Relaxed structures: Cd2SeTe

In Cd2SeTe, one Cd atom in 14 (next to 1 Se and 3 Te) was replaced by In, Au or Hg. All runs used one cell of 28 atoms, in which the atoms and the lattice relaxed.

In substituting for Cd (next to 1 Se and 3 Te) in Cd2SeTe (R3m), 1 in 14, relaxed in r2SCAN (VASP):
{"group": "R3", "cell": {"a": 11.943, "c": 22.041}, "sites": [["Cd", "3a", 0, 0, 0.8513], ["Cd", "9b", 0.0445, 0.2364, 0.0302], ["Cd", "9b", 0.0489, 0.2409, 0.5176], ["Cd", "9b", 0.1437, 0.7143, 0.8492], ["Cd", "9b", 0.1467, 0.716, 0.3641], ["In", "3a", 0, 0, 0.3619], ["Se", "3a", 0, 0, 0.4815], ["Se", "9b", 0.0478, 0.2385, 0.1504], ["Se", "9b", 0.1425, 0.7135, 0.4842], ["Te", "3a", 0, 0, 0.9814], ["Te", "9b", 0.0494, 0.2382, 0.6475], ["Te", "9b", 0.1426, 0.714, 0.9814]]}

In substituting for Cd (next to 1 Se and 3 Te) in Cd2SeTe (R3m), 1 in 14, relaxed in PBEsol (Quantum ESPRESSO):
{"group": "R3", "cell": {"a": 11.817, "c": 21.813}, "sites": [["Cd", "3a", 0, 0, 0.2916], ["Cd", "9b", 0.0476, 0.8106, 0.9603], ["Cd", "9b", 0.0494, 0.8133, 0.4452], ["Cd", "9b", 0.1414, 0.4302, 0.7792], ["Cd", "9b", 0.1417, 0.426, 0.2921], ["In", "3a", 0, 0, 0.7812], ["Se", "3a", 0, 0, 0.6609], ["Se", "9b", 0.0466, 0.8091, 0.3251], ["Se", "9b", 0.1426, 0.428, 0.6589], ["Te", "3a", 0, 0, 0.1616], ["Te", "9b", 0.0476, 0.8083, 0.8285], ["Te", "9b", 0.1447, 0.4286, 0.1622]]}

Au substituting for Cd (next to 1 Se and 3 Te) in Cd2SeTe (R3m), 1 in 14, relaxed in r2SCAN (VASP):
{"group": "R3", "cell": {"a": 11.785, "c": 22.107}, "sites": [["Au", "3a", 0, 0, 0.2228], ["Cd", "3a", 0, 0, 0.7087], ["Cd", "9b", 0.0466, 0.2359, 0.3757], ["Cd", "9b", 0.0531, 0.2418, 0.8863], ["Cd", "9b", 0.1428, 0.7172, 0.2197], ["Cd", "9b", 0.143, 0.7146, 0.7101], ["Se", "3a", 0, 0, 0.3393], ["Se", "9b", 0.0481, 0.2384, 0.0062], ["Se", "9b", 0.1429, 0.7148, 0.3397], ["Te", "3a", 0, 0, 0.8376], ["Te", "9b", 0.0503, 0.2404, 0.5046], ["Te", "9b", 0.1499, 0.7108, 0.8383]]}

Au substituting for Cd (next to 1 Se and 3 Te) in Cd2SeTe (R3m), 1 in 14, relaxed in PBEsol (Quantum ESPRESSO):
{"group": "R3", "cell": {"a": 11.663, "c": 21.893}, "sites": [["Au", "3a", 0, 0, 0.2256], ["Cd", "3a", 0, 0, 0.7082], ["Cd", "9b", 0.0466, 0.237, 0.3757], ["Cd", "9b", 0.0538, 0.2417, 0.8863], ["Cd", "9b", 0.1422, 0.7168, 0.2195], ["Cd", "9b", 0.1427, 0.7147, 0.7099], ["Se", "3a", 0, 0, 0.3406], ["Se", "9b", 0.0481, 0.2381, 0.0061], ["Se", "9b", 0.1429, 0.7149, 0.3394], ["Te", "3a", 0, 0, 0.8369], ["Te", "9b", 0.0502, 0.2407, 0.5045], ["Te", "9b", 0.1507, 0.7106, 0.8381]]}

Hg substituting for Cd (next to 1 Se and 3 Te) in Cd2SeTe (R3m), 1 in 14, relaxed in r2SCAN (VASP):
{"group": "R3", "cell": {"a": 11.883, "c": 22.006}, "sites": [["Cd", "3a", 0, 0, 0.2905], ["Cd", "9b", 0.0476, 0.8102, 0.4469], ["Cd", "9b", 0.0477, 0.8094, 0.9574], ["Cd", "9b", 0.1424, 0.4289, 0.7801], ["Cd", "9b", 0.1434, 0.4293, 0.2909], ["Hg", "3a", 0, 0, 0.7829], ["Se", "3a", 0, 0, 0.6601], ["Se", "9b", 0.0479, 0.8098, 0.3263], ["Se", "9b", 0.1429, 0.4286, 0.6595], ["Te", "3a", 0, 0, 0.1616], ["Te", "9b", 0.0481, 0.8079, 0.8285], ["Te", "9b", 0.1429, 0.4286, 0.1619]]}

Hg substituting for Cd (next to 1 Se and 3 Te) in Cd2SeTe (R3m), 1 in 14, relaxed in PBEsol (Quantum ESPRESSO):
{"group": "R3", "cell": {"a": 11.763, "c": 21.787}, "sites": [["Cd", "3a", 0, 0, 0.7091], ["Cd", "9b", 0.047, 0.2377, 0.8867], ["Cd", "9b", 0.0474, 0.2376, 0.3756], ["Cd", "9b", 0.1427, 0.7144, 0.709], ["Cd", "9b", 0.1434, 0.7141, 0.2199], ["Hg", "3a", 0, 0, 0.2181], ["Se", "3a", 0, 0, 0.3402], ["Se", "9b", 0.0476, 0.238, 0.0072], ["Se", "9b", 0.1431, 0.7146, 0.3404], ["Te", "3a", 0, 0, 0.8381], ["Te", "9b", 0.0475, 0.2382, 0.5047], ["Te", "9b", 0.1412, 0.7147, 0.838]]}
